Relaxed structures: MgHgZn2S4

Films of MgHgZn2S4 with (11-20) faces were cut to different thicknesses. Each has the bulk's composition, and bare surfaces. Indices refer to the conventional cell of the ordered crystal (R3m). The in-plane lattice was held at the bulk's, and all atoms relaxed.

MgHgZn2S4 (R3m), relaxed in HSE06:
{"group": "R3m", "cell": {"a": 3.959, "c": 39.006}, "sites": [["Hg", "3a", 0, 0, 0.4162], ["Mg", "3a", 0, 0, 0.9972], ["S", "3a", 0, 0, 0.11], ["S", "3a", 0, 0, 0.3515], ["S", "3a", 0, 0, 0.5219], ["S", "3a", 0, 0, 0.9343], ["Zn", "3a", 0, 0, 0.1701], ["Zn", "3a", 0, 0, 0.582]]}

The (11-20) surface of MgHgZn2S4 (R3m), 3.9 Å film, relaxed in HSE06:
16
Lattice="13.2014 -0.0071 0 -1.1839 6.755 0 0 0 14.9596" pbc="T T F"
S 3.713 4.124 6.23
S -0.117 5.688 6.302
S 7.522 0.115 6.475
S 10.286 2.69 6.468
Mg 12.403 3.567 7.113
Zn 5.679 4.802 7.137
Hg 2.189 5.91 7.119
Zn 9.592 0.656 7.219
Zn 9 4.034 7.74
Mg 12.995 0.189 7.846
Zn 6.271 1.424 7.823
Hg 2.781 2.533 7.84
S 6.93 3.492 8.484
S 9.694 6.068 8.491
S 4.305 0.746 8.729
S 0.475 2.31 8.657

The (11-20) surface of MgHgZn2S4 (R3m), 3.9 Å film, relaxed in PBEsol:
16
Lattice="13.1068 0 0 -1.1718 6.6861 0 0 0 14.9596" pbc="T T F"
S 3.69 4.125 6.225
S -0.109 5.643 6.246
S 7.478 0.105 6.486
S 10.233 2.604 6.473
Zn 5.641 4.746 7.148
Hg 2.152 5.901 7.14
Zn 9.529 0.6 7.249
Mg 12.3 3.577 7.179
Zn 8.943 3.943 7.71
Mg 12.886 0.234 7.781
Zn 6.227 1.402 7.811
Hg 2.738 2.558 7.819
S 6.892 3.448 8.474
S 9.647 5.947 8.486
S 4.276 0.782 8.734
S 0.477 2.299 8.714

The (11-20) surface of MgHgZn2S4 (R3m), 3.9 Å film, relaxed in r2SCAN:
16
Lattice="13.1954 0.0033 0 -1.178 6.7216 0 0 0 14.9596" pbc="T T F"
S 3.735 4.129 6.207
S -0.104 5.643 6.288
S 7.518 0.121 6.486
S 10.277 2.67 6.482
Mg 12.396 3.548 7.132
Zn 5.68 4.783 7.137
Hg 2.188 5.916 7.149
Zn 9.576 0.651 7.231
Zn 8.987 4.011 7.729
Mg 12.985 0.188 7.828
Zn 6.269 1.422 7.822
Hg 2.777 2.555 7.811
S 6.929 3.481 8.473
S 9.688 6.03 8.478
S 0.485 2.282 8.672
S 4.324 0.768 8.753

The (11-20) surface of MgHgZn2S4 (R3m), 5.9 Å film, relaxed in HSE06:
24
Lattice="13.2014 -0.0071 0 -1.1839 6.755 0 0 0 16.9192" pbc="T T F"
S 3.779 3.893 6.231
S -0.299 5.868 6.342
S 7.458 0.206 6.461
S 10.076 2.949 6.47
Hg 2.077 5.571 6.614
Mg 12.334 3.582 6.765
Zn 9.587 0.788 6.943
Zn 5.753 4.815 6.888
Mg 0.108 0.09 8.46
S 4.216 0.472 8.46
Zn 6.497 1.051 8.46
S 0.476 2.505 8.46
Hg 3.217 2.763 8.46
S 6.868 3.495 8.46
Zn 9.216 3.897 8.46
S 9.657 6.288 8.46
Zn 9.587 0.788 9.976
Zn 5.753 4.815 10.031
Mg 12.334 3.582 10.154
Hg 2.077 5.571 10.305
S 10.076 2.949 10.449
S 7.458 0.206 10.458
S -0.299 5.868 10.577
S 3.779 3.893 10.688

The (11-20) surface of MgHgZn2S4 (R3m), 5.9 Å film, relaxed in PBEsol:
24
Lattice="13.1068 0 0 -1.1718 6.6861 0 0 0 16.9192" pbc="T T F"
S 3.775 3.85 6.235
S -0.292 5.829 6.324
S 7.397 0.213 6.473
S 9.978 2.917 6.477
Hg 2.069 5.51 6.657
Mg 12.242 3.552 6.772
Zn 5.708 4.779 6.94
Zn 9.501 0.784 6.997
Mg 0.122 0.079 8.46
S 4.199 0.48 8.46
Zn 6.463 1.039 8.46
S 0.502 2.488 8.46
Hg 3.191 2.765 8.46
S 6.831 3.449 8.46
Zn 9.156 3.845 8.46
S 9.589 6.204 8.46
Zn 9.501 0.784 9.922
Zn 5.708 4.779 9.979
Mg 12.242 3.552 10.147
Hg 2.069 5.51 10.262
S 7.397 0.213 10.446
S 9.978 2.917 10.442
S -0.292 5.829 10.595
S 3.775 3.85 10.684

The (11-20) surface of MgHgZn2S4 (R3m), 5.9 Å film, relaxed in r2SCAN:
24
Lattice="13.1954 0.0033 0 -1.178 6.7216 0 0 0 16.9192" pbc="T T F"
S 3.814 3.87 6.219
S -0.3 5.855 6.338
S 7.456 0.214 6.47
S 10.057 2.943 6.478
Hg 2.073 5.512 6.612
Mg 12.319 3.577 6.761
Zn 5.755 4.807 6.915
Zn 9.567 0.8 6.974
Mg 0.105 0.102 8.46
S 4.239 0.456 8.46
Zn 6.498 1.049 8.46
S 0.478 2.512 8.46
Hg 3.247 2.754 8.46
S 6.873 3.481 8.46
Zn 9.209 3.886 8.46
S 9.651 6.261 8.46
Zn 9.567 0.8 9.945
Zn 5.755 4.807 10.004
Mg 12.319 3.577 10.158
Hg 2.073 5.512 10.307
S 7.456 0.214 10.449
S 10.057 2.943 10.441
S -0.3 5.855 10.581
S 3.814 3.87 10.7

The (11-20) surface of MgHgZn2S4 (R3m), 7.8 Å film, relaxed in HSE06:
32
Lattice="13.2014 -0.0071 0 -1.1839 6.755 0 0 0 18.8787" pbc="T T F"
S 3.795 3.965 6.167
S -0.324 5.832 6.283
S 7.481 0.186 6.459
S 10.042 2.919 6.467
Hg 2.048 5.581 6.597
Mg 12.274 3.584 6.841
Zn 5.731 4.833 7.011
Zn 9.572 0.783 7.074
Zn 6.481 1.121 8.337
Hg 3.048 2.793 8.278
Mg 0.064 0.049 8.364
S 4.202 0.552 8.369
Zn 9.185 3.918 8.377
S 0.433 2.454 8.455
S 6.854 3.508 8.536
S 9.633 6.278 8.534
S 7.446 0.131 10.343
S 10.225 2.9 10.345
S -0.159 5.831 10.424
Zn 9.777 0.54 10.501
Mg -0.528 3.426 10.515
S 3.61 3.929 10.51
Zn 5.889 4.499 10.541
Hg 2.456 6.17 10.601
Zn 8.98 4.161 11.804
Zn 6.322 1.455 11.868
Mg 12.866 0.207 12.038
Hg 2.64 2.203 12.282
S 6.889 3.564 12.419
S 9.451 6.296 12.412
S 0.267 2.455 12.596
S 4.387 0.588 12.712

The (11-20) surface of MgHgZn2S4 (R3m), 7.8 Å film, relaxed in PBEsol:
32
Lattice="13.1068 0 0 -1.1718 6.6861 0 0 0 18.8787" pbc="T T F"
S 3.798 3.92 6.185
S -0.319 5.79 6.263
S 7.424 0.191 6.486
S 9.934 2.888 6.488
Hg 2.033 5.503 6.636
Mg 12.168 3.563 6.868
Zn 9.487 0.78 7.139
Zn 5.688 4.796 7.069
Hg 3.038 2.798 8.304
Mg 0.073 0.048 8.358
S 4.184 0.556 8.357
Zn 6.444 1.106 8.359
Zn 9.117 3.868 8.4
S 0.452 2.441 8.465
S 9.563 6.2 8.55
S 6.81 3.465 8.553
S 7.396 0.122 10.326
S 10.149 2.857 10.329
S -0.134 5.784 10.414
Zn 9.703 0.525 10.479
Mg -0.512 3.391 10.52
S 3.598 3.899 10.521
Zn 5.858 4.45 10.52
Hg 2.452 6.142 10.574
Zn 8.901 4.124 11.74
Zn 6.274 1.453 11.81
Mg 12.754 0.22 12.011
Hg 2.619 2.159 12.243
S 6.839 3.534 12.392
S 9.348 6.231 12.391
S 0.267 2.447 12.616
S 4.384 0.577 12.693

The (11-20) surface of MgHgZn2S4 (R3m), 7.8 Å film, relaxed in r2SCAN:
32
Lattice="13.1954 0.0033 0 -1.178 6.7216 0 0 0 18.8787" pbc="T T F"
S 3.84 3.925 6.171
S -0.332 5.82 6.277
S 7.482 0.197 6.474
S 10.013 2.916 6.484
Hg 2.027 5.466 6.547
Mg 12.248 3.583 6.844
Zn 5.733 4.83 7.043
Zn 9.553 0.796 7.109
S 4.22 0.539 8.321
Zn 6.481 1.122 8.346
Hg 3.087 2.806 8.331
Mg 0.066 0.065 8.372
Zn 9.175 3.909 8.393
S 0.438 2.465 8.45
S 6.855 3.499 8.544
S 9.629 6.256 8.536
S 7.444 0.138 10.335
S 10.218 2.896 10.342
S -0.151 5.826 10.428
Zn 9.764 0.548 10.486
Mg -0.523 3.426 10.507
Zn 5.892 4.483 10.533
Hg 2.498 6.167 10.548
S 3.631 3.9 10.558
Zn 6.322 1.469 11.836
Zn 8.964 4.156 11.77
Mg 12.837 0.222 12.035
Hg 2.616 2.106 12.331
S 6.893 3.557 12.404
S 9.424 6.277 12.394
S 0.257 2.459 12.602
S 4.429 0.564 12.708

The (11-20) surface of MgHgZn2S4 (R3m), 9.8 Å film, relaxed in HSE06:
40
Lattice="13.2014 -0.0071 0 -1.1839 6.755 0 0 0 20.8383" pbc="T T F"
S 3.8 3.956 6.127
S -0.343 5.847 6.273
S 7.453 0.206 6.496
S 10.016 2.938 6.505
Hg 2.021 5.526 6.501
Mg 12.255 3.592 6.798
Zn 5.722 4.837 6.987
Zn 9.552 0.793 7.066
S 4.204 0.561 8.264
Hg 3.046 2.783 8.259
Mg 0.038 0.047 8.376
Zn 6.486 1.111 8.425
S 0.432 2.446 8.383
S 6.852 3.505 8.508
Zn 9.185 3.908 8.459
S 9.618 6.277 8.513
S 7.453 0.156 10.419
Zn 9.8 0.547 10.419
S 10.171 2.918 10.419
Mg -0.571 3.366 10.419
S 3.614 4.033 10.419
Zn 5.913 4.535 10.419
S -0.242 5.789 10.419
Hg 2.29 6.257 10.419
S 6.852 3.505 12.331
S 9.618 6.277 12.325
Zn 6.486 1.111 12.414
Zn 9.185 3.908 12.379
Mg 0.038 0.047 12.462
S 0.432 2.446 12.455
S 4.204 0.561 12.575
Hg 3.046 2.783 12.58
Zn 9.552 0.793 13.772
Zn 5.722 4.837 13.852
Mg 12.255 3.592 14.04
S 7.453 0.206 14.342
S 10.016 2.938 14.333
Hg 2.021 5.526 14.337
S -0.343 5.847 14.566
S 3.8 3.956 14.711

The (11-20) surface of MgHgZn2S4 (R3m), 9.8 Å film, relaxed in PBEsol:
40
Lattice="13.1068 0 0 -1.1718 6.6861 0 0 0 20.8383" pbc="T T F"
S 3.804 3.915 6.15
S -0.332 5.808 6.263
S 7.394 0.211 6.535
S 9.909 2.908 6.536
Hg 2.015 5.46 6.561
Mg 12.155 3.571 6.82
Zn 9.464 0.792 7.145
Zn 5.678 4.799 7.059
S 4.19 0.559 8.274
Hg 3.035 2.775 8.277
Mg 0.042 0.044 8.377
S 0.452 2.431 8.389
Zn 6.449 1.099 8.455
S 6.808 3.463 8.538
Zn 9.115 3.861 8.485
S 9.543 6.2 8.542
S 7.4 0.155 10.419
Zn 9.721 0.538 10.419
S 10.083 2.88 10.419
Mg -0.567 3.319 10.419
S 3.604 4.007 10.419
Zn 5.879 4.495 10.419
S -0.234 5.733 10.419
Hg 2.27 6.212 10.419
S 6.808 3.463 12.3
S 9.543 6.2 12.296
Zn 6.449 1.099 12.383
S 0.452 2.431 12.449
Zn 9.115 3.861 12.353
Mg 0.042 0.044 12.461
S 4.19 0.559 12.564
Hg 3.035 2.775 12.561
Zn 9.464 0.792 13.694
Zn 5.678 4.799 13.779
Mg 12.155 3.571 14.018
S 7.394 0.211 14.303
S 9.909 2.908 14.302
Hg 2.015 5.46 14.278
S -0.332 5.808 14.576
S 3.804 3.915 14.688

The (11-20) surface of MgHgZn2S4 (R3m), 9.8 Å film, relaxed in r2SCAN:
40
Lattice="13.1954 0.0033 0 -1.178 6.7216 0 0 0 20.8383" pbc="T T F"
S 3.843 3.927 6.12
S -0.343 5.826 6.27
S 7.453 0.213 6.518
S 9.991 2.93 6.526
Hg 2.011 5.437 6.481
Mg 12.235 3.583 6.8
Zn 5.722 4.829 7.023
Zn 9.531 0.803 7.109
S 4.23 0.546 8.244
Hg 3.07 2.774 8.275
Mg 0.033 0.053 8.379
Zn 6.489 1.113 8.44
S 0.435 2.446 8.382
S 6.853 3.495 8.521
Zn 9.174 3.896 8.475
S 9.61 6.251 8.525
S 7.454 0.164 10.419
Zn 9.788 0.554 10.419
S 10.16 2.911 10.419
Mg -0.571 3.351 10.419
S 3.631 4.038 10.419
Zn 5.918 4.523 10.419
S -0.243 5.77 10.419
Hg 2.288 6.289 10.419
S 6.853 3.495 12.317
S 9.61 6.251 12.313
Zn 6.489 1.113 12.398
Zn 9.174 3.896 12.364
Mg 0.033 0.053 12.459
S 0.435 2.446 12.456
S 4.23 0.546 12.595
Hg 3.07 2.774 12.563
Zn 9.531 0.803 13.73
Zn 5.722 4.829 13.815
Mg 12.235 3.583 14.038
S 7.453 0.213 14.32
S 9.991 2.93 14.312
Hg 2.011 5.437 14.357
S -0.343 5.826 14.569
S 3.843 3.927 14.718
